Computed properties of Ti2I5Br (Amm2)

Ti2I5Br was modelled from Zr2I5Br (Amm2) by replacing Zr by Ti.

Method
We optimised the atoms and lattice with plane-wave r2SCAN+D3(BJ) in VASP, keeping the symmetry. We then ran the hybrid HSE06+D3(BJ) (VASP) and PBEsol+SOC (VASP) on the result. For comparison we relaxed it with rev-vdW-DF2 (VASP).

Computing times, on virtual CPUs of a shared Intel Xeon server
Method | k-points | One run
r2SCAN+D3(BJ) (VASP) | 5×6×6 | not given
r2SCAN+D3(BJ) (GPAW) | 5×6×6 | 2.7 min on 8 CPUs
rev-vdW-DF2 (VASP) | 5×6×6 | not given
PBEsol+SOC (VASP) | 5×6×6 | not given
r2SCAN-L (VASP) | 5×6×6 | not given
r2SCAN (VASP) | 5×6×6 | not given
HSE12s (VASP) | 3×3×3 | not given
HSE06+D3(BJ) (VASP) | 6×6×6 | not given
PBEsol+DMFT (w2dynamics) | 6×6×6 | not given
One run is the wall time to compute the 8-atom cell from scratch, at fixed geometry with those k-points, plus any analysis of its bands, orbitals and charges, which differs between methods. HSE06+D3(BJ) (VASP) takes its exact exchange from every second k-point along each axis. DMFT's k-points and times are for primitive cells, which can have fewer atoms, and one run covers its bands and all the iterations of its loop.

The formation energy's elemental references include the Br2 molecule and the I2 molecule. The density of states is a broadened average over interpolated bands, and can be 20% or more from the value at the Fermi level itself.

Structure
data_Ti2I5Br
_symmetry_space_group_name_H-M 'Amm2'
_symmetry_Int_Tables_number 38
_cell_length_a 6.341
_cell_length_b 12.438
_cell_length_c 7.028
_cell_angle_alpha 90
_cell_angle_beta 90
_cell_angle_gamma 90
loop_
_atom_site_label
_atom_site_fract_x
_atom_site_fract_y
_atom_site_fract_z
Br1 0.5 0 0.6977
Ti1 0.2778 0 0.9983
I1 0 0 0.3122
I2 0 0.3469 0.333
I3 0.5 0.1635 0.1635

Properties
Property | Method and value
Band gap (eV) | r2SCAN+D3(BJ) gives 0.37, HSE06+D3(BJ) gives 1.37, rev-vdW-DF2 gives 0.00, PBEsol+SOC gives 0.03
Formation energy (eV/atom) | r2SCAN+D3(BJ) gives −1.274, rev-vdW-DF2 gives −1.205
Volume per atom (Å³) | r2SCAN+D3(BJ) gives 34.65, rev-vdW-DF2 gives 33.89
Density of states within 0.4 eV of E_F (states/eV per atom) | rev-vdW-DF2 gives 0.87

In r2SCAN+D3(BJ) the valence edge is mainly Ti d; the conduction edge is mainly Ti d. Dynamical mean-field theory (PBEsol+DMFT in w2dynamics; U = 4.6 eV and J = 0.57 eV on Ti d; a static U of 3 eV on Br p and 3 eV on I p) describes the paramagnet at 600 K. Such results depend on U and J, and some true Mott insulators stay metals. The paramagnet is a Fermi liquid. It has a mass enhancement of 1.8 and unscreened d moments of up to 0.7 μB.